Crystal record: Zr4OsRu3Fe4Sn4 (P-43m)

This crystal was built from ZrRuFeSn (F-43m) by rearranging the Fe and Ru atoms into a pattern of space group P-43m, then replacing 25% of the Ru by Os in an ordered pattern.

Method
The geometry is from HSE06 (our DFT code, 420 eV cutoff) under symmetry constraints. Values from r2SCAN (our DFT code) and the machine-learned potential PET-OMat-S follow a separate relaxation.

Computing times, on virtual CPUs of a shared AMD EPYC server
Method | k-points | One run
HSE06 (our DFT code) | 5×5×5 | 65 s on 8 CPUs
r2SCAN (our DFT code) | 5×5×5 | 51 s on 1 CPU
OFR2 (VASP) | 5×5×5 | not given
r2SCAN+rVV10 (our DFT code) | 5×5×5 | 48 s on 4 CPUs
HISS (our DFT code) | 3×3×3 | 85 s on 2 CPUs
PET-OMat-S | n/a | under 1 s on 1 CPU
One run is the wall time to compute the 16-atom cell from scratch, at fixed geometry with those k-points, plus any analysis of its bands, orbitals and charges, which differs between methods. Semilocal runs correct the energies, forces and stresses of HISS (our DFT code) for a coarse k-mesh, and a single run's time leaves them out.

The properties listed below are for a state with no moment on Fe. Spin-orbit coupling is left out of the properties listed below, though the crystal holds Os.

Structure
data_Zr4OsRu3Fe4Sn4
_symmetry_space_group_name_H-M 'P-43m'
_symmetry_Int_Tables_number 215
_cell_length_a 6.311
_cell_length_b 6.311
_cell_length_c 6.311
_cell_angle_alpha 90
_cell_angle_beta 90
_cell_angle_gamma 90
loop_
_atom_site_label
_atom_site_fract_x
_atom_site_fract_y
_atom_site_fract_z
Fe1 0 0.5 0.5
Os1 0 0 0
Zr1 0.2547 0.2547 0.2547
Ru1 0 0 0.5
Fe2 0.5 0.5 0.5
Sn1 0.2535 0.2535 0.7465

Properties
Property | Method and value
Band gap (eV) | HSE06 gives 1.16, r2SCAN gives 0.15
Formation energy (eV/atom) | HSE06 gives −0.284, r2SCAN gives −0.279, PET-OMat-S gives −0.341
Volume per atom (Å³) | HSE06 gives 15.71, r2SCAN gives 15.87, PET-OMat-S gives 16.17
Bulk modulus (GPa) | PET-OMat-S gives 169

The hybrid HISS in our DFT code disagrees on the band gap, giving 1.68 eV.

Stability
At 0 K, PET-OMat-S finds no imaginary vibration at the zone centre. Its HSE06 energy of mixing from ZrRuFeSn and ZrOsFeSn in the P-43m structure is +4 meV/atom.